Tetragonal Mg2HfTiIr2Zn2 from first principles

This crystal was built from MgTiIrZn (F-43m) by making a 1 + 1 superlattice of Ti and V (110) planes, then replacing V by Hf.

Structure relaxed by r2SCAN in a DFT program. Relaxed separately: the hybrid HSE06, PBEsol and the machine-learned potential SevenNet-0.

Computing times, on virtual CPUs of a shared AMD EPYC server
Method | k-points | One run
r2SCAN | 9×9×7 | 74 s on 1 CPU
PBEsol | 9×9×7 | 53 s on 1 CPU
r2SCAN+SOC | 9×9×7 | 2.3 min on 2 CPUs
HSE06 | 7×7×6 | 56 s on 6 CPUs
SevenNet-0 | n/a | under 1 s on 1 CPU
One run is the wall time to compute the 8-atom cell from scratch, at fixed geometry with those k-points, plus any analysis of its bands, orbitals and charges, which differs between methods.

HSE06 tends to make a metal's bands too wide and its moments too large, so a GGA is often nearer to measurement. The density of states is a broadened average over interpolated bands, and can be 20% or more from the value at the Fermi level itself.

Formation energy (eV/atom): r2SCAN gives −0.521, HSE06 gives −0.521, PBEsol gives −0.445, SevenNet-0 gives −0.512
Volume per atom (Å³): r2SCAN gives 15.81, HSE06 gives 15.85, PBEsol gives 15.60, SevenNet-0 gives 16.26
Bulk modulus (GPa): r2SCAN gives 146, HSE06 gives 145, PBEsol gives 146
Density of states at E_F (states/eV per atom): r2SCAN gives 0.61, HSE06 gives 0.51, PBEsol gives 0.66
Shear modulus (GPa): r2SCAN gives 56, PBEsol gives 54
Debye temperature from elasticity (K): r2SCAN gives 308, PBEsol gives 302
Highest phonon at Γ (cm⁻¹): HSE06 gives 320, PBEsol gives 318, SevenNet-0 gives 268

It has no band gap in r2SCAN. It has none in HSE06 either.

At 0 K, PBEsol finds no imaginary vibration at the zone centre, though SevenNet-0 finds it unstable, with imaginary vibration at the zone centre (down to 40i cm⁻¹).

The crystal is tetragonal (P-4m2). Its primitive cell in POSCAR format:
Mg2HfTiIr2Zn2
1.0
0 4.4646 0
0 0 4.4646
6.3438 0 0
Mg Hf Ti Zn Ir
2 1 1 2 2
Direct
0 0 0
0.5 0.5 0.5
0 0 0.5
0.5 0.5 0
0.5 0 0.766
0 0.5 0.234
0.5 0 0.2394
0 0.5 0.7606